DyCo3Ru2 (P6/mmm)

This crystal was modelled from YCo5 (P6/mmm) by replacing Y by Dy, then replacing 40% of the Co by Ru in an ordered pattern.

We optimised the atoms and lattice with plane-wave PBEsol in VASP, keeping the symmetry. For comparison we relaxed it with the machine-learned potential MACE-MPA-0.

Computing times, on virtual CPUs of a shared Intel Xeon server
Method | k-points | One run
PBEsol (VASP) | 9×9×10 | 87 s on 16 CPUs
MACE-MPA-0 | n/a | under 1 s on 1 CPU
One run is the wall time to compute the 6-atom cell from scratch, at fixed geometry with those k-points, plus any analysis of its bands, orbitals and charges, which differs between methods.

A machine-learned potential finds that this structure, once disturbed, distorts and gains at least 13 meV per atom. PBEsol: Without U the 4f levels lie too near the Fermi level. The density of states is a broadened average over interpolated bands, and can be 20% or more from the value at the Fermi level itself. Bulk DyCo3Ru2 was computed with parallel spins. At its relaxed geometry under PBEsol, one antiparallel start ends about 15 meV per magnetic atom lower, so the moment, gap and stability given are not the ground state's.

Property | Method and value
Formation energy (eV/atom) | PBEsol gives 0.032, MACE-MPA-0 gives −0.036
Spin moment per atom (μB) | PBEsol gives 1.48
Volume per atom (Å³) | PBEsol gives 14.12, MACE-MPA-0 gives 14.99
Bulk modulus (GPa) | MACE-MPA-0 gives 156
Density of states within 0.4 eV of E_F (states/eV per atom) | PBEsol gives 2.10

It has no band gap in PBEsol, and the states at the Fermi level are mainly Co d and Dy f.

At 0 K, MACE-MPA-0 finds no imaginary vibration in a supercell of 48 atoms. In PBEsol it is unstable against its elements.

The crystal is hexagonal (P6/mmm). Its primitive cell in POSCAR format:
DyCo3Ru2
1.0
2.4324 0 4.2131
2.4324 0 -4.2131
0 4.1333 0
Ru Co Dy
2 3 1
Direct
0.3333 0.6667 0
0.6667 0.3333 0
0.5 0 0.5
0 0.5 0.5
0.5 0.5 0.5
0 0 0